Relaxed structures: TaMoS2Se2

Sheets with different numbers of (001) layers were taken from layered TaMoS2Se2, stacked as in the bulk. Indices refer to the conventional cell of the ordered crystal (Pmc21). Each sheet stands free in vacuum, and its atoms and in-plane lattice relaxed.

TaMoS2Se2 (Pmc21), relaxed in rVV10:
{"group": "Pmc2_1", "cell": {"a": 3.367, "b": 5.824, "c": 12.785}, "sites": [["Mo", "2a", 0, 0.3158, 0.2493], ["S", "2a", 0, 0.3527, 0.6312], ["S", "2b", 0.5, 0.1517, 0.3677], ["Se", "2a", 0, 0.3558, 0.8867], ["Se", "2b", 0.5, 0.1531, 0.1149], ["Ta", "2b", 0.5, 0.1863, 0.7502]]}

TaMoS2Se2 (Pmc21), relaxed in r2SCAN+rVV10:
{"group": "Pmc2_1", "cell": {"a": 3.325, "b": 5.753, "c": 12.746}, "sites": [["Mo", "2a", 0, 0.3209, 0.2493], ["S", "2a", 0, 0.349, 0.6321], ["S", "2b", 0.5, 0.1553, 0.366], ["Se", "2a", 0, 0.3518, 0.8847], ["Se", "2b", 0.5, 0.1569, 0.1177], ["Ta", "2b", 0.5, 0.1847, 0.7502]]}

A sheet of TaMoS2Se2 (Pmc21), 1 layer, relaxed in r2SCAN+D3(BJ):
6
Lattice="3.3299 0 0 0 5.7595 0 0 0 16.4759" pbc="T T F"
Se 1.665 4.874 6.536
S 0 2.03 6.735
Ta 1.665 1.087 8.232
Mo 0 3.93 8.218
S 1.665 4.884 9.695
Se 0 2.045 9.95

A sheet of TaMoS2Se2 (Pmc21), 1 layer, relaxed in rVV10:
6
Lattice="3.3708 0 0 0 5.8268 0 0 0 16.4759" pbc="T T F"
Se 1.685 4.932 6.496
S 0 2.054 6.717
Ta 1.685 1.091 8.233
Mo 0 3.982 8.218
S 1.685 4.941 9.721
Se 0 2.069 9.982

A sheet of TaMoS2Se2 (Pmc21), 1 layer, relaxed in r2SCAN+rVV10:
6
Lattice="3.3294 0 0 0 5.7577 0 0 0 16.4759" pbc="T T F"
Se 1.665 4.872 6.537
S 0 2.029 6.734
Ta 1.665 1.087 8.232
Mo 0 3.928 8.219
S 1.665 4.883 9.697
Se 0 2.044 9.949

A sheet of TaMoS2Se2 (Pmc21), 2 layers, relaxed in r2SCAN+D3(BJ):
12
Lattice="3.3254 0 0 0 5.7533 0 0 0 22.8763" pbc="T T F"
Se 1.663 4.853 6.56
S 0 2.017 6.758
Mo 0 3.916 8.248
Ta 1.663 1.067 8.256
S 1.663 4.867 9.728
Se 0 2.03 9.967
Se 1.663 0.895 12.919
S 0 3.741 13.105
Mo 0 1.843 14.591
Ta 1.663 4.679 14.607
S 1.663 0.888 16.073
Se 0 3.723 16.327

A sheet of TaMoS2Se2 (Pmc21), 2 layers, relaxed in rVV10:
12
Lattice="3.3688 0 0 0 5.824 0 0 0 22.8763" pbc="T T F"
Se 1.684 4.917 6.493
S 0 2.047 6.717
Ta 1.684 1.071 8.231
Mo 0 3.978 8.224
S 1.684 4.931 9.732
Se 0 2.061 9.973
Se 1.684 0.9 12.902
S 0 3.783 13.11
Mo 0 1.856 14.614
Ta 1.684 4.741 14.633
S 1.684 0.895 16.123
Se 0 3.764 16.385

A sheet of TaMoS2Se2 (Pmc21), 2 layers, relaxed in r2SCAN+rVV10:
12
Lattice="3.3274 0 0 0 5.7543 0 0 0 22.8763" pbc="T T F"
Se 1.664 4.85 6.545
S 0 2.013 6.74
Ta 1.664 1.064 8.239
Mo 0 3.912 8.232
S 1.664 4.864 9.713
Se 0 2.026 9.952
Se 1.664 0.899 12.933
S 0 3.745 13.119
Mo 0 1.847 14.607
Ta 1.664 4.683 14.623
S 1.664 0.892 16.09
Se 0 3.728 16.343

A sheet of TaMoS2Se2 (Pmc21), 4 layers, relaxed in r2SCAN+D3(BJ):
24
Lattice="3.3234 0 0 0 5.7486 0 0 0 35.6772" pbc="T T F"
Se 1.662 4.846 6.625
S 0 2.012 6.82
Ta 1.662 1.063 8.321
Mo 0 3.909 8.314
S 1.662 4.859 9.794
Se 0 2.024 10.032
Se 1.662 0.905 12.976
S 0 3.744 13.159
Mo 0 1.847 14.653
Ta 1.662 4.69 14.662
S 1.662 0.895 16.136
Se 0 3.729 16.374
Se 1.662 4.849 19.312
S 0 2.008 19.496
Ta 1.662 1.064 20.998
Mo 0 3.906 20.988
S 1.662 4.857 22.472
Se 0 2.024 22.711
Se 1.662 0.893 25.655
S 0 3.738 25.84
Mo 0 1.842 27.327
Ta 1.662 4.674 27.343
S 1.662 0.887 28.811
Se 0 3.72 29.065

A sheet of TaMoS2Se2 (Pmc21), 4 layers, relaxed in rVV10:
24
Lattice="3.3676 0 0 0 5.8238 0 0 0 35.6772" pbc="T T F"
Se 1.684 4.918 6.505
S 0 2.048 6.726
Ta 1.684 1.073 8.242
Mo 0 3.979 8.236
S 1.684 4.932 9.744
Se 0 2.062 9.985
Se 1.684 0.895 12.906
S 0 3.772 13.115
Mo 0 1.842 14.625
Ta 1.684 4.742 14.636
S 1.684 0.886 16.137
Se 0 3.754 16.38
Se 1.684 4.936 19.296
S 0 2.058 19.505
Ta 1.684 1.089 21.026
Mo 0 3.989 21.014
S 1.684 4.945 22.526
Se 0 2.077 22.771
Se 1.684 0.892 25.693
S 0 3.775 25.9
Mo 0 1.848 27.404
Ta 1.684 4.732 27.423
S 1.684 0.886 28.914
Se 0 3.755 29.177

A sheet of TaMoS2Se2 (Pmc21), 4 layers, relaxed in r2SCAN+rVV10:
24
Lattice="3.3263 0 0 0 5.7545 0 0 0 35.6772" pbc="T T F"
Se 1.663 4.85 6.59
S 0 2.014 6.784
Ta 1.663 1.064 8.285
Mo 0 3.913 8.278
S 1.663 4.865 9.759
Se 0 2.026 9.997
Se 1.663 0.905 12.963
S 0 3.747 13.148
Mo 0 1.848 14.642
Ta 1.663 4.694 14.652
S 1.663 0.895 16.128
Se 0 3.732 16.365
Se 1.663 4.854 19.321
S 0 2.011 19.505
Ta 1.663 1.065 21.009
Mo 0 3.911 20.998
S 1.663 4.863 22.484
Se 0 2.027 22.723
Se 1.663 0.895 25.69
S 0 3.741 25.875
Mo 0 1.844 27.363
Ta 1.663 4.679 27.379
S 1.663 0.888 28.847
Se 0 3.724 29.1
